Relaxed structures: WOS

A uniaxial stress strained WOS along [100]. Positive strain is tensile. Indices refer to the conventional cell of the ordered crystal (Cmmm). The atoms and the rest of the lattice relaxed, so that the only stress is the imposed one.

WOS (Cmmm), -1% uniaxial strain along [100], relaxed in PBEsol (GPAW):
{"group": "Cmmm", "cell": {"a": 6.832, "b": 8.401, "c": 2.936}, "sites": [["O", "4g", 0.2102, 0.5, 0], ["S", "4j", 0, 0.2218, 0.5], ["W", "2a", 0, 0, 0], ["W", "2c", 0, 0.5, 0.5]]}

WOS (Cmmm), +1% uniaxial strain along [100], relaxed in PBEsol (GPAW):
{"group": "Cmmm", "cell": {"a": 6.97, "b": 8.416, "c": 2.897}, "sites": [["O", "4g", 0.2128, 0.5, 0], ["S", "4j", 0, 0.2229, 0.5], ["W", "2a", 0, 0, 0], ["W", "2c", 0, 0.5, 0.5]]}

WOS (Cmmm), +2% uniaxial strain along [100], relaxed in PBEsol (GPAW):
{"group": "Cmmm", "cell": {"a": 7.039, "b": 8.42, "c": 2.885}, "sites": [["O", "4g", 0.2135, 0.5, 0], ["S", "4j", 0, 0.2231, 0.5], ["W", "2a", 0, 0, 0], ["W", "2c", 0, 0.5, 0.5]]}

WOS (Cmmm), +2% uniaxial strain along [100], other dimensions held, relaxed in PBEsol (GPAW):
{"group": "Cmmm", "cell": {"a": 7.039, "b": 8.411, "c": 2.912}, "sites": [["O", "4g", 0.2127, 0.5, 0], ["S", "4j", 0, 0.2225, 0.5], ["W", "2a", 0, 0, 0], ["W", "2c", 0, 0.5, 0.5]]}
